Pb3ZnS3Te (R3m)

Pb3ZnS3Te was derived from Cd3ZnS3Te (R3m; itself made from Cd3ZnS4 by substitution) by replacing Cd by Pb.

Method
We optimised the atoms and lattice with plane-wave HSE06 in our DFT code, keeping the symmetry. For comparison we relaxed it with r2SCAN (our DFT code) and PBEsol+U (VASP; U = 5 eV on Zn d).

Computing times, on virtual CPUs of a shared AMD EPYC server
Method | k-points | One run
HSE06 (our DFT code) | 5×5×5 | 56 s on 4 CPUs
r2SCAN (our DFT code) | 5×5×5 | 61 s on 1 CPU
PBEsol+U (VASP) | 5×5×5 | not given
r2SCAN+rVV10 (our DFT code) | 5×5×5 | 34 s on 1 CPU
TASK (GPAW) | 5×5×5 | not given
HISS (our DFT code) | 3×3×3 | 66 s on 1 CPU
One run is the wall time to compute the 8-atom cell from scratch, at fixed geometry with those k-points, plus any analysis of its bands, orbitals and charges, which differs between methods. Semilocal runs correct the energies, forces and stresses of HISS (our DFT code) for a coarse k-mesh, and a single run's time leaves them out.

An atom moved by 0.8 Å as the cell relaxed, so its bonds may not be those that it was built with. The cell's proportions changed by 45% as it relaxed. Spin-orbit coupling is left out of the properties listed below, though the crystal holds Pb and Te. The formation energy's elemental references include the S8 molecule.

Structure
{"space_group": "R3m (No. 160, hexagonal axes)", "abc_angstrom": [9.7, 9.7, 8.6], "angles": [90, 90, 120], "sites": [["S", "9b", 0.1357, 0.2715, 0.0641], ["Zn", "3a", 0, 0, 0.0076], ["Pb", "9b", 0.0355, 0.5178, 0.0421], ["Te", "3a", 0, 0, 0.6738]]}

Stability
At 0 K, HSE06 finds no imaginary vibration at the zone centre, though the machine-learned potential PET-MAD-S 1.6 finds a vibration that is very soft or unstable.

Properties
Band gap (eV): HSE06 gives 1.27, r2SCAN gives 0.97, PBEsol+U gives 0.70
Formation energy (eV/atom): HSE06 gives −0.497, r2SCAN gives −0.572
Volume per atom (Å³): HSE06 gives 29.20, r2SCAN gives 28.96, PBEsol+U gives 27.38
Harmonic-mean electron mass (m_e): r2SCAN gives 0.465, PBEsol+U gives 0.393

In HSE06 the gap is indirect. Local-orbital BLYP in the program SIESTA disagrees on the volume per atom, giving 34.19 Å³. TASK in the program GPAW disagrees on the band gap, giving 1.64 eV.